Relaxed structures: Mg2ZnS3

In Mg2ZnS3, one Zn atom in 6 was replaced by Cu, Cd or In. All runs used one cell of 36 atoms, in which the atoms and the lattice relaxed.

Mg2ZnS3 (Cc), relaxed in HSE06:
{"group": "Cc", "cell": {"a": 6.837, "b": 11.858, "c": 6.83, "beta": 109.35}, "sites": [["Mg", "4a", 0.0002, 0.0836, 0.9998], ["Mg", "4a", 0.0013, 0.2525, 0.5001], ["S", "4a", 0.3676, 0.4157, 0.1207], ["S", "4a", 0.3793, 0.2446, 0.6215], ["S", "4a", 0.3811, 0.0784, 0.1332], ["Zn", "4a", 0.0019, 0.4185, 0.0012]]}

Mg2ZnS3 (Cc), relaxed in PBEsol:
{"group": "Cc", "cell": {"a": 6.797, "b": 11.802, "c": 6.784, "beta": 109.26}, "sites": [["Mg", "4a", 0.0003, 0.0837, 0.9998], ["Mg", "4a", 0.0012, 0.2533, 0.5002], ["S", "4a", 0.365, 0.4155, 0.1192], ["S", "4a", 0.3802, 0.243, 0.6202], ["S", "4a", 0.3826, 0.0769, 0.1357], ["Zn", "4a", 0.002, 0.4191, 0.0014]]}

Mg2ZnS3 (Cc), relaxed in r2SCAN+D4:
{"group": "Cc", "cell": {"a": 6.797, "b": 11.795, "c": 6.788, "beta": 109.31}, "sites": [["Mg", "4a", 0.0002, 0.0837, 0.9998], ["Mg", "4a", 0.0013, 0.2529, 0.5002], ["S", "4a", 0.3665, 0.4156, 0.12], ["S", "4a", 0.3797, 0.2439, 0.6209], ["S", "4a", 0.3817, 0.0777, 0.1343], ["Zn", "4a", 0.0019, 0.4188, 0.0013]]}

Cu substituting for Zn in Mg2ZnS3 (Cc), 1 in 6, spin-polarized, relaxed in HSE06:
36
Lattice="-1.0896 -5.8359 -6.3782 -1.1649 5.9648 -6.4832 9.1564 -0.0006 -6.4782" pbc="T T T"
Mg 5.76 -0.877 -16.112
S 4.579 1.117 -15.347
Mg 8.017 -4.863 -12.874
Mg 4.655 -2.921 -12.878
Cu 1.188 -0.856 -12.85
Mg 4.577 1.045 -12.908
S 6.785 4.953 -12.176
S 6.954 -2.818 -12.089
S 3.404 -0.971 -12.143
S -0.007 0.974 -12.059
S 6.898 0.994 -12.066
S 3.453 3.073 -12.117
Mg 6.933 -2.865 -9.651
Mg 3.442 -0.919 -9.691
Zn 0.022 1.032 -9.676
Zn 6.873 0.999 -9.701
Mg 3.438 3.079 -9.67
Zn 3.517 -4.841 -9.635
Mg 0.049 -2.836 -9.587
S 2.254 1.074 -8.904
S 5.759 2.928 -8.934
S -1.067 2.981 -8.895
S 2.367 -2.938 -8.849
S 5.747 -0.886 -8.829
S -1.097 -0.836 -8.773
S 2.336 5.108 -8.815
Zn 5.717 -0.971 -6.457
Mg 2.3 1.055 -6.453
Mg 2.308 -2.968 -6.416
Zn -1.1 -0.889 -6.404
Mg -1.112 2.997 -6.449
S 1.136 -0.946 -5.648
S 4.607 0.935 -5.62
S 1.201 3.101 -5.632
Mg 1.197 -0.944 -3.199
S -0.057 1.011 -2.452

Cu substituting for Zn in Mg2ZnS3 (Cc), 1 in 6, spin-polarized, relaxed in PBEsol:
36
Lattice="-1.1165 -5.8554 -6.3944 -1.1231 5.8786 -6.4145 9.0806 0.0058 -6.4491" pbc="T T T"
Mg 5.708 -0.955 -16.052
S 4.524 1.026 -15.287
Mg 4.552 0.991 -12.853
Mg 4.569 -2.945 -12.843
Cu 1.154 -0.936 -12.835
S 6.88 -2.837 -12.072
S 3.329 -0.977 -12.101
S 3.465 3.027 -12.066
S 6.749 4.888 -12.095
S 6.853 0.917 -11.978
S 0.055 0.863 -11.94
Mg 3.393 -0.967 -9.658
Zn 3.445 -4.902 -9.624
Mg 0.022 -2.878 -9.599
Mg 6.84 -2.87 -9.639
Zn 0.023 0.961 -9.608
Zn 6.832 0.955 -9.638
Mg 3.433 2.998 -9.631
S 2.227 1.018 -8.857
S 5.742 2.864 -8.877
S 2.331 -3.006 -8.846
S 5.693 -0.889 -8.78
S -1.057 2.876 -8.839
S -1.087 -0.885 -8.72
S 2.355 4.996 -8.729
Mg -1.115 -4.89 -6.394
Mg 2.283 -3.002 -6.412
Zn -1.097 -0.939 -6.381
Zn 5.669 -0.945 -6.438
Mg 2.273 1.022 -6.418
Mg -1.109 2.913 -6.403
S 1.109 -0.986 -5.637
S 4.57 0.918 -5.569
S 1.193 3.075 -5.628
Mg 1.186 -0.975 -3.192
S -0.046 0.985 -2.436

Cu substituting for Zn in Mg2ZnS3 (Cc), 1 in 6, spin-polarized, relaxed in r2SCAN:
36
Lattice="-1.0861 -5.8172 -6.3545 -1.1632 5.9563 -6.4685 9.138 0.0029 -6.4594" pbc="T T T"
Mg 5.75 -0.864 -16.064
S 4.564 1.128 -15.308
Mg 4.566 1.054 -12.871
Mg 8.005 -4.843 -12.828
Mg 4.649 -2.903 -12.834
Cu 1.185 -0.839 -12.815
S 6.948 -2.793 -12.054
S 3.389 -0.955 -12.115
S 3.45 3.088 -12.083
S 6.763 4.948 -12.15
S 0 0.971 -12.016
S 6.886 0.992 -12.024
Mg 3.43 -0.912 -9.667
Zn 6.857 0.998 -9.671
Zn 3.51 -4.829 -9.604
Mg 0.046 -2.824 -9.559
Mg 6.92 -2.847 -9.62
Zn 0.024 1.029 -9.649
Mg 3.433 3.084 -9.637
S 2.242 1.08 -8.883
S 5.752 2.919 -8.912
S -1.06 2.97 -8.877
S 2.366 -2.935 -8.826
S 5.734 -0.871 -8.796
S 2.333 5.113 -8.78
S -1.091 -0.821 -8.739
Mg 2.306 -2.964 -6.396
Zn 5.705 -0.96 -6.437
Zn -1.095 -0.879 -6.382
Mg 2.297 1.061 -6.433
Mg -1.109 2.99 -6.431
S 1.13 -0.941 -5.633
S 4.602 0.933 -5.599
S 1.2 3.107 -5.623
Mg 1.195 -0.94 -3.185
S -0.066 1.008 -2.447

Cd substituting for Zn in Mg2ZnS3 (Cc), 1 in 6, relaxed in HSE06:
36
Lattice="-1.1542 -5.9513 -6.4753 -1.1536 5.9518 -6.4758 9.1483 0.0008 -6.4841" pbc="T T T"
Mg 5.7 -0.992 -16.192
S 4.512 1.006 -15.425
Mg 4.602 -3.012 -12.974
Cd 1.134 -0.971 -12.962
Mg 4.594 1.004 -12.975
Mg 7.968 -4.948 -12.941
Mg 7.974 2.938 -12.935
S 6.894 -2.903 -12.162
S 3.464 3.032 -12.204
S 6.807 4.95 -12.16
S 3.515 -1.003 -12.125
S 6.877 0.926 -12.083
S -0.059 1.05 -12.029
Zn 3.44 -4.959 -9.76
Mg 3.441 2.981 -9.764
Mg -0.018 -2.966 -9.668
Mg 6.862 -2.942 -9.716
Mg 3.442 -0.995 -9.69
Zn -0.019 0.997 -9.663
Zn 6.866 0.967 -9.706
S 2.301 5.016 -9.021
S 2.317 -3.042 -8.933
S 2.235 1.004 -8.936
S -1.131 2.932 -8.893
S 5.749 2.912 -8.944
S -1.138 -0.929 -8.847
S 5.748 -0.932 -8.841
Mg 2.291 -2.983 -6.484
Zn -1.151 -0.968 -6.472
Zn 5.733 -0.968 -6.471
Mg 2.283 0.97 -6.485
S 1.082 -1.004 -5.715
S 4.604 0.946 -5.655
S 1.109 2.921 -5.624
Mg 1.114 -0.995 -3.272
S -0.054 0.986 -2.426

Cd substituting for Zn in Mg2ZnS3 (Cc), 1 in 6, relaxed in PBEsol:
36
Lattice="-1.1518 -5.9217 -6.4383 -1.1509 5.9225 -6.4392 9.0929 0.0012 -6.4409" pbc="T T T"
Mg 5.659 -0.987 -16.094
S 4.462 1.006 -15.344
Mg 7.915 -4.923 -12.86
Mg 4.57 -3.007 -12.899
Cd 1.119 -0.96 -12.888
Mg 4.562 1.001 -12.9
Mg 7.919 2.916 -12.852
S 6.859 -2.868 -12.095
S 3.481 -1.001 -12.06
S 3.448 3.036 -12.141
S 6.746 4.924 -12.094
S 6.836 0.903 -11.992
S -0.065 1.033 -11.938
Zn 3.416 -4.938 -9.704
Mg 6.816 -2.917 -9.656
Mg 3.416 2.972 -9.707
Mg -0.026 -2.941 -9.605
Mg 3.415 -0.991 -9.629
Zn -0.026 0.987 -9.601
Zn 6.822 0.956 -9.645
S 2.289 5.008 -8.962
S 2.308 -3.047 -8.887
S 2.201 1.003 -8.892
S 5.721 2.879 -8.899
S -1.133 -0.905 -8.78
S 5.715 -0.909 -8.771
S -1.123 2.901 -8.847
Mg 2.275 -2.978 -6.444
Zn -1.148 -0.956 -6.434
Zn 5.697 -0.957 -6.43
Mg 2.268 0.966 -6.446
S 1.059 -1.004 -5.691
S 4.581 0.925 -5.606
S 1.105 2.919 -5.592
Mg 1.103 -0.991 -3.254
S -0.071 0.983 -2.42

Cd substituting for Zn in Mg2ZnS3 (Cc), 1 in 6, relaxed in r2SCAN:
36
Lattice="-1.1528 -5.9401 -6.4622 -1.1524 5.9407 -6.4628 9.1287 0.0006 -6.4693" pbc="T T T"
Mg 5.686 -0.991 -16.158
S 4.493 1.005 -15.398
Mg 7.948 -4.938 -12.912
Mg 4.593 -3.011 -12.948
Cd 1.129 -0.964 -12.938
Mg 4.584 1.003 -12.949
Mg 7.954 2.929 -12.905
S 3.46 3.034 -12.185
S 6.883 -2.888 -12.139
S 3.508 -1.003 -12.101
S 6.784 4.94 -12.137
S 6.864 0.915 -12.049
S -0.064 1.048 -11.991
Zn 3.433 -4.951 -9.743
Mg 6.847 -2.933 -9.695
Mg 3.433 -0.995 -9.668
Zn 6.851 0.961 -9.684
Mg 3.433 2.976 -9.747
Mg -0.021 -2.957 -9.644
Zn -0.021 0.993 -9.638
S 2.298 5.014 -9.008
S 2.315 -3.047 -8.917
S 2.222 1.003 -8.922
S -1.127 2.919 -8.875
S 5.74 2.897 -8.93
S -1.135 -0.919 -8.821
S 5.738 -0.923 -8.814
Mg 2.286 -2.98 -6.47
Zn -1.15 -0.962 -6.458
Zn 5.721 -0.963 -6.457
Mg 2.277 0.968 -6.472
S 1.071 -1.004 -5.708
S 4.597 0.937 -5.638
S 1.106 2.917 -5.611
Mg 1.108 -0.994 -3.268
S -0.062 0.984 -2.423

In substituting for Zn in Mg2ZnS3 (Cc), 1 in 6, spin-polarized, relaxed in HSE06:
36
Lattice="-1.119 -5.9776 -6.523 -1.1193 5.9743 -6.52 9.145 -0.0019 -6.5783" pbc="T T T"
Mg 5.771 -1 -16.354
S 4.603 1.006 -15.579
In 0.962 -0.972 -13.176
Mg 4.62 -2.991 -13.127
Zn 8.014 -0.974 -13.088
Mg 4.612 0.969 -13.127
Mg 7.991 -4.953 -13.044
Mg 7.992 2.929 -13.03
S 3.547 3.025 -12.362
S 6.899 -2.899 -12.276
S 3.434 -1.009 -12.273
S 6.859 4.969 -12.273
S 6.882 0.906 -12.194
S -0.025 1.174 -12.008
Zn 3.519 -4.96 -9.919
Mg 3.52 2.945 -9.924
Mg 6.898 -2.947 -9.82
Mg 3.452 -1.009 -9.806
Zn 6.9 0.956 -9.806
Mg 0.029 -3.004 -9.67
Zn 0.03 1.033 -9.655
S 2.413 5.02 -9.313
S 5.804 2.921 -9.052
S 2.381 -3.074 -9.001
S 5.764 -0.94 -8.952
S 2.3 1.01 -8.994
S -1.074 -0.931 -8.89
S -1.072 2.973 -8.894
Zn 5.761 -0.973 -6.572
Mg 2.331 -2.968 -6.54
Mg 2.324 0.94 -6.535
S 1.097 -1.012 -5.766
S 4.654 0.965 -5.764
S 1.116 2.816 -5.567
Mg 1.14 -0.999 -3.313
S -0.028 0.965 -2.394

In substituting for Zn in Mg2ZnS3 (Cc), 1 in 6, spin-polarized, relaxed in PBEsol:
36
Lattice="-1.1423 -5.9313 -6.4866 -1.1422 5.9294 -6.4849 9.1187 -0.0009 -6.5054" pbc="T T T"
Mg 5.694 -0.989 -16.229
S 4.494 1.001 -15.475
In 1.111 -0.952 -13.06
Mg 7.937 -4.929 -12.953
Mg 4.617 -3.005 -13.026
Zn 7.966 -0.958 -12.989
Mg 4.608 0.988 -13.025
Mg 7.939 2.913 -12.933
S 3.492 3.02 -12.277
S 6.89 -2.871 -12.187
S 6.778 4.929 -12.178
S 3.548 -1.009 -12.115
S 6.866 0.894 -12.077
S -0.081 1.103 -11.948
Zn 3.454 -4.924 -9.84
Mg 3.455 2.938 -9.843
Mg 6.845 -2.924 -9.738
Mg 3.445 -0.998 -9.676
Zn 6.853 0.952 -9.722
Mg -0.016 -2.96 -9.628
Zn -0.02 1.01 -9.611
S 2.316 5.003 -9.231
S 5.749 2.882 -8.984
S 2.334 -3.064 -8.949
S 2.223 1.005 -8.945
S -1.118 2.927 -8.866
S -1.127 -0.904 -8.831
S 5.75 -0.913 -8.836
Mg 2.296 -2.977 -6.495
Zn 5.727 -0.96 -6.492
Mg 2.29 0.951 -6.492
S 1.055 -1.01 -5.761
S 4.618 0.942 -5.694
S 1.093 2.861 -5.568
Mg 1.083 -0.994 -3.323
S -0.069 0.968 -2.406

In substituting for Zn in Mg2ZnS3 (Cc), 1 in 6, spin-polarized, relaxed in r2SCAN:
36
Lattice="-1.1113 -5.9695 -6.5084 -1.1103 5.9661 -6.5055 9.1145 -0.0008 -6.5702" pbc="T T T"
Mg 5.764 -0.997 -16.325
S 4.6 1.009 -15.555
In 0.899 -0.971 -13.168
Mg 4.599 -2.98 -13.107
Zn 7.991 -0.968 -13.061
Mg 4.59 0.962 -13.106
Mg 7.969 -4.941 -13.017
Mg 7.969 2.916 -13.001
S 6.878 -2.881 -12.258
S 3.377 -1.007 -12.273
S 3.554 3.032 -12.344
S 6.84 4.962 -12.255
S 6.858 0.893 -12.164
S -0.012 1.184 -11.961
Zn 3.525 -4.95 -9.906
Mg 3.523 2.94 -9.909
Mg 6.882 -2.934 -9.804
Mg 3.436 -1.009 -9.802
Zn 6.883 0.95 -9.789
Mg 0.037 -2.998 -9.64
Zn 0.04 1.032 -9.622
S 2.436 5.02 -9.299
S 2.389 -3.081 -8.986
S 2.297 1.011 -8.977
S 5.803 2.909 -9.041
S -1.055 -0.92 -8.86
S 5.745 -0.929 -8.936
S -1.053 2.963 -8.87
Zn 5.748 -0.967 -6.567
Mg 2.331 -2.963 -6.528
Mg 2.325 0.931 -6.522
S 1.091 -1.014 -5.751
S 4.651 0.958 -5.752
S 1.12 2.798 -5.544
Mg 1.149 -0.997 -3.297
S -0.03 0.962 -2.387

In substituting for Zn in Mg2ZnS3 (Cc), 1 in 6, spin-polarized, relaxed in r2SCAN+D4:
36
Lattice="-1.1053 -5.9494 -6.483 -1.1037 5.9492 -6.483 9.0776 0.0012 -6.5485" pbc="T T T"
Mg 5.746 -0.99 -16.267
S 4.591 1.012 -15.499
Mg 4.575 -2.961 -13.06
In 0.865 -0.97 -13.127
Mg 4.567 0.958 -13.061
Mg 7.939 -4.922 -12.969
Zn 7.96 -0.962 -13.014
Mg 7.938 2.908 -12.955
S 3.547 3.027 -12.3
S 6.848 -2.868 -12.215
S 3.34 -1 -12.239
S 6.818 4.949 -12.214
S 6.827 0.892 -12.123
S -0.003 1.186 -11.917
Zn 3.517 -4.929 -9.87
Mg 3.515 2.933 -9.874
Mg 6.857 -2.919 -9.769
Mg 3.419 -1.002 -9.776
Zn 6.857 0.949 -9.757
Mg 0.039 -2.987 -9.597
Zn 0.045 1.032 -9.587
S 2.438 5.012 -9.262
S 2.385 -3.068 -8.953
S 5.786 2.904 -9.01
S 5.72 -0.924 -8.909
S 2.295 1.012 -8.944
S -1.045 -0.914 -8.827
S -1.043 2.957 -8.838
Mg 2.326 -2.95 -6.505
Zn 5.728 -0.962 -6.547
Mg 2.32 0.925 -6.498
S 1.09 -1.011 -5.726
S 4.637 0.957 -5.733
S 1.117 2.78 -5.518
Mg 1.15 -0.992 -3.279
S -0.028 0.959 -2.376
